Computed properties of HfTaZr6Si8 (Pm)

This crystal was modelled from HfTi3Si4 (Pm; itself made from TiSi by substitution) by replacing Ti by Zr, then replacing 50% of the Hf by Ta in an ordered pattern.

LDA: plane-wave DFT (VASP), gave the structure
MACE-MPA-0: machine-learned potential, relaxed for itself

Computing times, on virtual CPUs of a shared server
Method | k-points | One run
LDA (VASP) | 5×9×3 | 3.4 min on 2 CPUs
r2SCAN (VASP) | 5×9×3 | 2.2 min on 8 CPUs
MACE-MPA-0 | n/a | under 1 s on 1 CPU
One run is the wall time to compute the 16-atom cell from scratch, at fixed geometry with those k-points, plus any analysis of its bands, orbitals and charges, which differs between methods.

The density of states is a broadened average over interpolated bands, and can be 20% or more from the value at the Fermi level itself.

Monoclinic, Pm (No. 6), with a = 6.827 Å, b = 3.742 Å, c = 10.418 Å, β = 90.2°
Si 1a (0.546, 0, 0.5688), 1b (0.447, 1/2, 0.9314), 1b (0.963, 1/2, 0.8221), 1a (0.047, 0, 0.6840), 1a (0.536, 0, 0.0691), 1b (0.458, 1/2, 0.4296), 1b (0.958, 1/2, 0.3177), 1a (0.045, 0, 0.1767)
Zr 1a (0.675, 0, 0.8152), 1b (0.326, 1/2, 0.6881), 1b (0.829, 1/2, 0.5645), 1a (0.675, 0, 0.3107), 1b (0.822, 1/2, 0.0612), 1a (0.177, 0, 0.4365)
Ta 1a (0.175, 0, 0.9388)
Hf 1b (0.321, 1/2, 0.1857)

Method | Formation energy (eV/atom) | Volume per atom (Å³) | Bulk modulus (GPa) | Density of states within 0.4 eV of E_F (states/eV per atom)
LDA | −0.937 | 16.63 | n/a | 0.32
MACE-MPA-0 | −0.869 | 17.22 | 156 | n/a

It has no band gap in LDA.

At 0 K, MACE-MPA-0 finds no imaginary vibration in a supercell of 32 atoms.